Relaxed structures: PtSe2

In a sheet of PtSe2, one Pt atom in 12 was replaced by Sb or Hf. All runs used one cell of 36 atoms, in which the atoms and the in-plane lattice relaxed.

Sb substituting for Pt in a sheet of PtSe2, 1 in 12, relaxed in r2SCAN (VASP):
36
Lattice="11.1281 -6.4248 0 0 12.8497 0 0 0 15.5879" pbc="T T F"
Se 9.121 -5.266 6.356
Se 2.007 1.159 6.356
Se 0 10.532 6.356
Se 3.712 -2.143 6.471
Se 7.417 -2.14 6.475
Se 5.566 1.072 6.475
Se 9.273 1.068 6.475
Se 0 4.287 6.471
Se 3.711 4.285 6.475
Se 7.416 4.281 6.471
Se 1.855 7.493 6.475
Se 5.562 7.497 6.475
Pt 5.564 -3.212 7.794
Pt 9.264 -3.196 7.794
Sb 0 0 7.794
Pt 3.729 0 7.794
Pt 7.419 0 7.794
Pt 1.864 3.229 7.794
Pt 5.564 3.212 7.794
Pt 9.264 3.196 7.794
Pt 0 6.425 7.794
Pt 3.709 6.425 7.794
Pt 7.399 6.425 7.794
Pt 1.864 9.62 7.794
Se 7.416 -4.281 9.117
Se 5.566 -1.072 9.113
Se 9.273 -1.068 9.113
Se 3.712 2.143 9.117
Se 7.417 2.14 9.113
Se 1.855 5.357 9.113
Se 5.562 5.353 9.113
Se 0 8.563 9.117
Se 3.711 8.565 9.113
Se 2.007 -1.159 9.232
Se 0 2.318 9.232
Se 9.121 5.266 9.232

Sb substituting for Pt in a sheet of PtSe2, 1 in 12, relaxed in PBEsol (Quantum ESPRESSO):
36
Lattice="11.0938 -6.405 0 0 12.81 0 0 0 15.5879" pbc="T T F"
Se 9.082 -5.244 6.369
Se 2.011 1.161 6.369
Se 0 10.488 6.369
Se 3.7 -2.136 6.49
Se 7.394 -2.135 6.494
Se 5.547 1.069 6.494
Se 9.246 1.066 6.494
Se 0 4.273 6.49
Se 3.7 4.27 6.494
Se 7.393 4.269 6.49
Se 1.848 7.471 6.494
Se 5.546 7.474 6.494
Pt 5.547 -3.203 7.794
Pt 9.236 -3.188 7.794
Sb 0 0 7.794
Pt 3.715 0 7.794
Pt 7.396 0 7.794
Pt 1.857 3.217 7.794
Pt 5.547 3.203 7.794
Pt 9.236 3.188 7.794
Pt 0 6.405 7.794
Pt 3.698 6.405 7.794
Pt 7.379 6.405 7.794
Pt 1.857 9.593 7.794
Se 7.393 -4.269 9.098
Se 5.547 -1.069 9.094
Se 9.246 -1.066 9.094
Se 3.7 2.136 9.098
Se 7.394 2.135 9.094
Se 1.848 5.339 9.094
Se 5.546 5.336 9.094
Se 0 8.537 9.098
Se 3.7 8.54 9.094
Se 2.011 -1.161 9.219
Se 0 2.322 9.219
Se 9.082 5.244 9.219

Hf substituting for Pt in a sheet of PtSe2, 1 in 12, relaxed in r2SCAN (VASP):
36
Lattice="11.0759 -6.3947 0 0 12.7893 0 0 0 15.5879" pbc="T T F"
Se 9.136 -5.275 6.325
Se 1.94 1.12 6.325
Se 0 10.55 6.325
Se 3.691 -2.131 6.472
Se 7.394 -2.138 6.473
Se 5.528 1.06 6.473
Se 9.23 1.077 6.473
Se 0 4.262 6.472
Se 3.682 4.257 6.473
Se 7.385 4.264 6.472
Se 1.846 7.472 6.473
Se 5.548 7.455 6.473
Pt 5.538 -3.197 7.794
Pt 9.233 -3.203 7.794
Hf 0 0 7.794
Pt 3.685 0 7.794
Pt 7.384 0 7.794
Pt 1.843 3.192 7.794
Pt 5.538 3.197 7.794
Pt 9.233 3.203 7.794
Pt 0 6.395 7.794
Pt 3.692 6.395 7.794
Pt 7.391 6.395 7.794
Pt 1.843 9.598 7.794
Se 7.385 -4.264 9.116
Se 5.528 -1.06 9.114
Se 9.23 -1.077 9.114
Se 3.691 2.131 9.116
Se 7.394 2.138 9.114
Se 1.846 5.317 9.114
Se 5.548 5.334 9.114
Se 0 8.528 9.116
Se 3.682 8.532 9.114
Se 1.94 -1.12 9.263
Se 0 2.24 9.263
Se 9.136 5.275 9.263

Hf substituting for Pt in a sheet of PtSe2, 1 in 12, relaxed in PBEsol (Quantum ESPRESSO):
36
Lattice="11.0271 -6.3665 0 0 12.7329 0 0 0 15.5879" pbc="T T F"
Se 9.091 -5.249 6.326
Se 1.936 1.118 6.326
Se 0 10.498 6.326
Se 3.672 -2.12 6.488
Se 7.365 -2.133 6.491
Se 5.498 1.055 6.491
Se 9.191 1.078 6.491
Se 0 4.24 6.488
Se 3.662 4.234 6.491
Se 7.355 4.246 6.488
Se 1.836 7.444 6.491
Se 5.529 7.421 6.491
Pt 5.514 -3.183 7.794
Pt 9.197 -3.197 7.794
Hf 0 0 7.794
Pt 3.66 0 7.794
Pt 7.351 0 7.794
Pt 1.83 3.169 7.794
Pt 5.514 3.183 7.794
Pt 9.197 3.197 7.794
Pt 0 6.366 7.794
Pt 3.676 6.366 7.794
Pt 7.368 6.366 7.794
Pt 1.83 9.564 7.794
Se 7.355 -4.246 9.1
Se 5.498 -1.055 9.097
Se 9.191 -1.078 9.097
Se 3.672 2.12 9.1
Se 7.365 2.133 9.097
Se 1.836 5.289 9.097
Se 5.529 5.312 9.097
Se 0 8.493 9.1
Se 3.662 8.499 9.097
Se 1.936 -1.118 9.262
Se 0 2.235 9.262
Se 9.091 5.249 9.262
